Relaxed structures: TiCoSi

In TiCoSi, one Si atom in 9 (next to 6 Co and 3 Ti) was replaced by Rh, W or Re. All runs used one cell of 27 atoms, in which the atoms and the lattice relaxed.

TiCoSi (P31m), relaxed in vdW-DF2 (VASP):
{"group": "P31m", "cell": {"a": 6.129, "c": 3.763}, "sites": [["Co", "3c", 0, 0.2441, 0.4996], ["Si", "1a", 0, 0, 0.9996], ["Si", "2b", "1/3", "2/3", 0.5003], ["Ti", "3c", 0, 0.5656, 0.0003]]}

TiCoSi (P31m), relaxed in r2SCAN+rVV10+SOC (our DFT code):
{"group": "P31m", "cell": {"a": 5.958, "c": 3.697}, "sites": [["Co", "3c", 0, 0.7578, 0.5002], ["Si", "1a", 0, 0, 0.0002], ["Si", "2b", "1/3", "2/3", 0.4999], ["Ti", "3c", 0, 0.4356, 0.9998]]}

Rh substituting for Si (next to 6 Co and 3 Ti) in TiCoSi (P31m), 1 in 9, relaxed in r2SCAN (our DFT code):
{"group": "R3m", "cell": {"a": 10.322, "c": 11.297}, "sites": [["Co", "9b", 0.1605, 0.0802, 0.1783], ["Co", "9b", 0.1606, 0.0803, 0.8221], ["Co", "9b", 0.1619, 0.0809, 0.5], ["Rh", "3a", 0, 0, 0.0006], ["Si", "3a", 0, 0, 0.3402], ["Si", "3a", 0, 0, 0.6597], ["Si", "18c", 0.0001, 0.3331, 0.1666], ["Ti", "9b", 0.0412, 0.5206, 0.3335], ["Ti", "9b", 0.0448, 0.5224, 0.9991], ["Ti", "9b", 0.0599, 0.5299, 0.667]]}

Rh substituting for Si (next to 6 Co and 3 Ti) in TiCoSi (P31m), 1 in 9, relaxed in PBEsol (our DFT code):
{"group": "R3m", "cell": {"a": 10.289, "c": 11.229}, "sites": [["Co", "9b", 0.1604, 0.0802, 0.178], ["Co", "9b", 0.1606, 0.0803, 0.8224], ["Co", "9b", 0.162, 0.081, 0.5], ["Rh", "3a", 0, 0, 0.0006], ["Si", "3a", 0, 0, 0.3401], ["Si", "3a", 0, 0, 0.6598], ["Si", "18c", 0.0002, 0.3334, 0.1666], ["Ti", "9b", 0.0413, 0.5207, 0.3338], ["Ti", "9b", 0.0454, 0.5227, 0.9989], ["Ti", "9b", 0.0601, 0.53, 0.667]]}

Rh substituting for Si (next to 6 Co and 3 Ti) in TiCoSi (P31m), 1 in 9, relaxed in vdW-DF2 (VASP):
{"group": "R3m", "cell": {"a": 10.605, "c": 11.481}, "sites": [["Co", "9b", 0.1621, 0.081, 0.1798], ["Co", "9b", 0.1624, 0.0812, 0.8204], ["Co", "9b", 0.1635, 0.0817, 0.5001], ["Rh", "3a", 0, 0, 0.0003], ["Si", "3a", 0, 0, 0.3409], ["Si", "3a", 0, 0, 0.6593], ["Si", "18c", 0.0006, 0.3336, 0.1666], ["Ti", "9b", 0.0416, 0.5208, 0.334], ["Ti", "9b", 0.0464, 0.5232, 0.9988], ["Ti", "9b", 0.0599, 0.53, 0.6669]]}

Rh substituting for Si (next to 6 Co and 3 Ti) in TiCoSi (P31m), 1 in 9, relaxed in r2SCAN+rVV10+SOC (our DFT code):
{"group": "R3m", "cell": {"a": 10.299, "c": 11.273}, "sites": [["Co", "9b", 0.1603, 0.0802, 0.1782], ["Co", "9b", 0.1604, 0.0802, 0.8222], ["Co", "9b", 0.162, 0.081, 0.4999], ["Rh", "3a", 0, 0, 0.0006], ["Si", "3a", 0, 0, 0.3402], ["Si", "3a", 0, 0, 0.6596], ["Si", "18c", 0, 0.3331, 0.1666], ["Ti", "9b", 0.0413, 0.5206, 0.3335], ["Ti", "9b", 0.0448, 0.5224, 0.9991], ["Ti", "9b", 0.0596, 0.5298, 0.6672]]}

W substituting for Si (next to 6 Co and 3 Ti) in TiCoSi (P31m), 1 in 9, relaxed in r2SCAN (our DFT code):
{"group": "R3m", "cell": {"a": 10.367, "c": 11.266}, "sites": [["Co", "9b", 0.1614, 0.0807, 0.8277], ["Co", "9b", 0.1619, 0.081, 0.1717], ["Co", "9b", 0.1625, 0.0812, 0.5001], ["Si", "3a", 0, 0, 0.3367], ["Si", "3a", 0, 0, 0.6635], ["Si", "18c", 0.0027, 0.3336, 0.5001], ["Ti", "9b", 0.0376, 0.5188, 0.6693], ["Ti", "9b", 0.0413, 0.5206, 0.335], ["Ti", "9b", 0.0438, 0.5219, 0.9964], ["W", "3a", 0, 0, 0.9989]]}

W substituting for Si (next to 6 Co and 3 Ti) in TiCoSi (P31m), 1 in 9, relaxed in PBEsol (our DFT code):
{"group": "R3m", "cell": {"a": 10.344, "c": 11.182}, "sites": [["Co", "9b", 0.1613, 0.0806, 0.827], ["Co", "9b", 0.1616, 0.0808, 0.1726], ["Co", "9b", 0.1624, 0.0812, 0.5005], ["Si", "3a", 0, 0, 0.3375], ["Si", "3a", 0, 0, 0.6632], ["Si", "18c", 0, 0.3359, 0.1666], ["Ti", "9b", 0.04, 0.52, 0.669], ["Ti", "9b", 0.0419, 0.5209, 0.3351], ["Ti", "9b", 0.0454, 0.5227, 0.9961], ["W", "3a", 0, 0, 0.9991]]}

W substituting for Si (next to 6 Co and 3 Ti) in TiCoSi (P31m), 1 in 9, relaxed in vdW-DF2 (VASP):
{"group": "R3m", "cell": {"a": 10.658, "c": 11.428}, "sites": [["Co", "9b", 0.1627, 0.0814, 0.1732], ["Co", "9b", 0.1627, 0.0814, 0.8263], ["Co", "9b", 0.164, 0.082, 0.5009], ["Si", "3a", 0, 0, 0.3382], ["Si", "3a", 0, 0, 0.6632], ["Si", "18c", 0.0027, 0.3334, 0.4999], ["Ti", "9b", 0.04, 0.52, 0.6694], ["Ti", "9b", 0.042, 0.521, 0.3351], ["Ti", "9b", 0.0464, 0.5232, 0.9954], ["W", "3a", 0, 0, 0.9986]]}

W substituting for Si (next to 6 Co and 3 Ti) in TiCoSi (P31m), 1 in 9, relaxed in r2SCAN+rVV10+SOC (our DFT code):
{"group": "R3m", "cell": {"a": 10.341, "c": 11.251}, "sites": [["Co", "9b", 0.1612, 0.0806, 0.8276], ["Co", "9b", 0.1617, 0.0809, 0.1716], ["Co", "9b", 0.1624, 0.0812, 0.5001], ["Si", "3a", 0, 0, 0.3366], ["Si", "3a", 0, 0, 0.6634], ["Si", "18c", 0.0026, 0.3336, 0.5001], ["Ti", "9b", 0.0379, 0.519, 0.6694], ["Ti", "9b", 0.0411, 0.5206, 0.3349], ["Ti", "9b", 0.0438, 0.5219, 0.9964], ["W", "3a", 0, 0, 0.9989]]}

Re substituting for Si (next to 6 Co and 3 Ti) in TiCoSi (P31m), 1 in 9, relaxed in r2SCAN (our DFT code):
{"group": "R3m", "cell": {"a": 10.361, "c": 11.252}, "sites": [["Co", "9b", 0.1598, 0.0799, 0.1755], ["Co", "9b", 0.1604, 0.0802, 0.8261], ["Co", "9b", 0.1621, 0.081, 0.5011], ["Re", "3a", 0, 0, 0.0017], ["Si", "3a", 0, 0, 0.3403], ["Si", "3a", 0, 0, 0.662], ["Si", "18c", 0.001, 0.3356, 0.1659], ["Ti", "9b", 0.042, 0.521, 0.3349], ["Ti", "9b", 0.046, 0.523, 0.9965], ["Ti", "9b", 0.0506, 0.5253, 0.666]]}

Re substituting for Si (next to 6 Co and 3 Ti) in TiCoSi (P31m), 1 in 9, relaxed in PBEsol (our DFT code):
{"group": "R3m", "cell": {"a": 10.331, "c": 11.181}, "sites": [["Co", "9b", 0.1596, 0.0798, 0.1756], ["Co", "9b", 0.1604, 0.0802, 0.826], ["Co", "9b", 0.1622, 0.0811, 0.5013], ["Re", "3a", 0, 0, 0.0011], ["Si", "3a", 0, 0, 0.3407], ["Si", "3a", 0, 0, 0.6621], ["Si", "18c", 0.0008, 0.3355, 0.1659], ["Ti", "9b", 0.042, 0.521, 0.3348], ["Ti", "9b", 0.0469, 0.5234, 0.9961], ["Ti", "9b", 0.0511, 0.5255, 0.6664]]}

Re substituting for Si (next to 6 Co and 3 Ti) in TiCoSi (P31m), 1 in 9, relaxed in vdW-DF2 (VASP):
{"group": "R3m", "cell": {"a": 10.648, "c": 11.426}, "sites": [["Co", "9b", 0.1605, 0.0802, 0.1783], ["Co", "9b", 0.1619, 0.0809, 0.8246], ["Co", "9b", 0.1639, 0.0819, 0.5026], ["Re", "3a", 0, 0, 0.0013], ["Si", "3a", 0, 0, 0.3429], ["Si", "3a", 0, 0, 0.6622], ["Si", "18c", 0.001, 0.3356, 0.1653], ["Ti", "9b", 0.0426, 0.5213, 0.3347], ["Ti", "9b", 0.0484, 0.5242, 0.995], ["Ti", "9b", 0.0527, 0.5264, 0.6655]]}

Re substituting for Si (next to 6 Co and 3 Ti) in TiCoSi (P31m), 1 in 9, relaxed in r2SCAN+rVV10+SOC (our DFT code):
{"group": "R3m", "cell": {"a": 10.333, "c": 11.234}, "sites": [["Co", "9b", 0.1598, 0.0799, 0.1747], ["Co", "9b", 0.1603, 0.0801, 0.8264], ["Co", "9b", 0.1621, 0.081, 0.5009], ["Re", "3a", 0, 0, 0.0012], ["Si", "3a", 0, 0, 0.3397], ["Si", "3a", 0, 0, 0.662], ["Si", "18c", 0.0008, 0.3354, 0.1661], ["Ti", "9b", 0.0418, 0.5209, 0.3348], ["Ti", "9b", 0.0458, 0.5229, 0.9967], ["Ti", "9b", 0.0495, 0.5247, 0.6667]]}
